Relaxed structures: USeO5

In USeO5, one O atom in 20 (site 1 of 3) was replaced by N, P or S. All runs used one cell of 28 atoms, in which the atoms and the lattice relaxed.

USeO5 (P21/m), relaxed in rVV10:
{"group": "P2_1/m", "cell": {"a": 4.254, "b": 9.476, "c": 5.356, "beta": 96.9}, "sites": [["O", "2e", 0.001, 0.75, 0.2209], ["O", "4f", 0.0434, 0.0956, 0.2947], ["O", "4f", 0.4897, 0.1036, 0.8628], ["Se", "2e", 0.3729, 0.25, 0.6708], ["U", "2a", 0, 0, 0]]}

N substituting for O (site 1 of 3) in USeO5 (P21/m), 1 in 20, spin-polarized, relaxed in rVV10:
28
Lattice="-3.7895 0 -5.1861 4.7603 0 -5.4243 0 -9.4859 0" pbc="T T T"
U 0.968 -9.479 -10.598
U 0.968 -4.75 -10.598
O 0.854 -7.114 -9.439
O 1.001 -3.825 -9.037
O 1.001 -0.918 -9.037
Se 2.303 -2.371 -7.141
Se -2.05 -2.371 -6.969
O 0.442 -8.58 -6.888
O 0.442 -5.649 -6.888
N 0.628 -2.371 -6.397
O 2.67 -3.758 -6.093
O 2.67 -0.985 -6.093
O -1.649 -3.767 -5.972
O -1.649 -0.976 -5.972
U 0.482 -9.481 -5.317
U 0.482 -4.748 -5.317
O 2.597 -8.502 -4.648
O 2.597 -5.726 -4.648
O -1.684 -8.504 -4.511
O -1.684 -5.725 -4.511
O 0.369 -7.114 -4.142
O 0.528 -3.831 -3.754
O 0.528 -0.912 -3.754
Se 2.996 -7.114 -3.637
Se -1.272 -7.114 -3.509
O -0.037 -8.576 -1.556
O -0.037 -5.652 -1.556
O 0.1 -2.371 -1.17

N substituting for O (site 1 of 3) in USeO5 (P21/m), 1 in 20, spin-polarized, relaxed in r2SCAN+D3(BJ):
28
Lattice="-3.909 0 -5.2849 4.618 0 -5.3139 0 -9.3324 0" pbc="T T T"
U 0.708 -9.326 -10.585
U 0.708 -4.673 -10.585
O 0.552 -6.999 -9.449
O 0.698 -3.777 -9.056
O 0.698 -0.89 -9.056
Se -2.154 -2.333 -6.984
Se 2.201 -2.333 -7.034
O 0.363 -8.445 -6.851
O 0.363 -5.554 -6.851
N 0.524 -2.333 -6.392
O -1.758 -3.694 -6.019
O 2.554 -3.685 -6.021
O -1.758 -0.973 -6.019
O 2.554 -0.981 -6.021
U 0.351 -9.325 -5.315
U 0.351 -4.673 -5.315
O -1.827 -8.352 -4.563
O 2.441 -8.353 -4.588
O -1.827 -5.646 -4.563
O 2.441 -5.645 -4.588
O 0.2 -6.999 -4.158
O 0.343 -3.778 -3.788
O 0.343 -0.888 -3.788
Se -1.419 -6.999 -3.59
Se 2.835 -6.999 -3.611
O 0.008 -8.449 -1.523
O 0.008 -5.55 -1.523
O 0.136 -2.333 -1.148

P substituting for O (site 1 of 3) in USeO5 (P21/m), 1 in 20, spin-polarized, relaxed in rVV10:
28
Lattice="-3.7383 0 -5.152 4.9963 0 -5.6049 0 -9.6542 0" pbc="T T T"
U 1.253 -9.622 -10.732
U 1.253 -4.859 -10.732
O 1.137 -7.241 -9.587
O 1.339 -3.99 -9.143
O 1.339 -0.837 -9.143
Se 2.796 -2.414 -7.334
O 0.532 -8.676 -6.951
O 0.532 -5.805 -6.951
Se -2.057 -2.414 -6.884
P 0.624 -2.414 -6.786
O 2.904 -3.811 -6.217
O 2.904 -1.016 -6.217
O -1.613 -3.827 -5.914
O -1.613 -1.001 -5.914
U 0.618 -9.54 -5.362
U 0.618 -4.941 -5.362
O 2.797 -8.622 -4.827
O 2.797 -5.859 -4.827
O -1.588 -8.617 -4.565
O -1.588 -5.865 -4.565
O 0.493 -7.241 -4.172
Se 3.227 -7.241 -3.817
O 0.697 -3.97 -3.829
O 0.697 -0.857 -3.829
Se -1.173 -7.241 -3.555
O -0.067 -8.774 -1.575
O -0.067 -5.707 -1.575
O 0.08 -2.414 -0.988

P substituting for O (site 1 of 3) in USeO5 (P21/m), 1 in 20, spin-polarized, relaxed in r2SCAN+D3(BJ):
28
Lattice="-3.7617 0 -5.2455 4.9296 0 -5.6356 0 -9.5246 0" pbc="T T T"
U 1.165 -9.489 -10.846
U 1.165 -4.798 -10.846
O 1.021 -7.143 -9.727
O 1.228 -3.981 -9.274
O 1.228 -0.782 -9.274
Se 2.75 -2.381 -7.309
O 0.502 -8.568 -6.993
O 0.502 -5.719 -6.993
Se -2.088 -2.381 -6.882
P 0.566 -2.381 -6.942
O 2.851 -3.742 -6.229
O 2.851 -1.02 -6.229
O -1.644 -3.754 -5.945
O -1.644 -1.009 -5.945
U 0.575 -9.427 -5.448
U 0.575 -4.86 -5.448
O 2.732 -8.487 -4.896
O 2.732 -5.8 -4.896
O -1.622 -8.483 -4.66
O -1.622 -5.804 -4.66
O 0.435 -7.143 -4.254
Se 3.157 -7.143 -3.916
O 0.645 -3.936 -3.937
O 0.645 -0.826 -3.937
Se -1.196 -7.143 -3.683
O -0.041 -8.697 -1.549
O -0.041 -5.59 -1.549
O 0.094 -2.381 -0.946

S substituting for O (site 1 of 3) in USeO5 (P21/m), 1 in 20, relaxed in rVV10:
28
Lattice="-3.522 0 -5.1405 5.1571 0 -5.9036 0 -9.6565 0" pbc="T T T"
U 1.645 -9.611 -10.998
U 1.645 -4.874 -10.998
O 1.55 -7.242 -9.86
O 1.851 -4.098 -9.379
O 1.851 -0.731 -9.379
Se 2.889 -2.414 -7.436
O 0.712 -8.747 -7.118
O 0.712 -5.737 -7.118
S 0.706 -2.414 -7.093
Se -1.957 -2.414 -6.927
O 3.024 -3.794 -6.334
O 3.024 -1.035 -6.334
O -1.432 -3.803 -5.972
O -1.432 -1.025 -5.972
U 0.817 -9.61 -5.534
U 0.817 -4.874 -5.534
O 2.984 -8.62 -5.072
O 2.984 -5.864 -5.072
O -1.341 -8.598 -4.723
O -1.341 -5.887 -4.723
O 0.753 -7.242 -4.318
Se 3.424 -7.242 -4.069
O 0.906 -4.013 -3.947
O 0.906 -0.816 -3.947
Se -0.898 -7.242 -3.695
O -0.143 -8.848 -1.591
O -0.143 -5.637 -1.591
O 0.01 -2.414 -0.927

S substituting for O (site 1 of 3) in USeO5 (P21/m), 1 in 20, relaxed in r2SCAN+D3(BJ):
28
Lattice="-3.4309 0 -5.1984 5.1786 0 -6.0762 0 -9.5774 0" pbc="T T T"
U 1.757 -9.532 -11.204
U 1.757 -4.834 -11.204
O 1.658 -7.183 -10.122
O 1.955 -4.15 -9.586
O 1.955 -0.639 -9.586
Se 2.904 -2.394 -7.509
S 0.742 -2.394 -7.326
O 0.749 -8.706 -7.225
O 0.749 -5.66 -7.225
Se -1.91 -2.394 -6.884
O 3.046 -3.736 -6.439
O 3.046 -1.053 -6.439
O -1.35 -3.746 -5.994
O -1.35 -1.043 -5.994
U 0.876 -9.548 -5.678
U 0.876 -4.818 -5.678
O 3.026 -8.524 -5.266
O 3.026 -5.842 -5.266
O -1.262 -8.509 -4.834
O -1.262 -5.857 -4.834
O 0.817 -7.183 -4.486
Se 3.476 -7.183 -4.299
O 0.996 -4.002 -4.116
O 0.996 -0.787 -4.116
Se -0.784 -7.183 -3.862
O -0.147 -8.865 -1.564
O -0.147 -5.501 -1.564
O 0.021 -2.394 -0.822
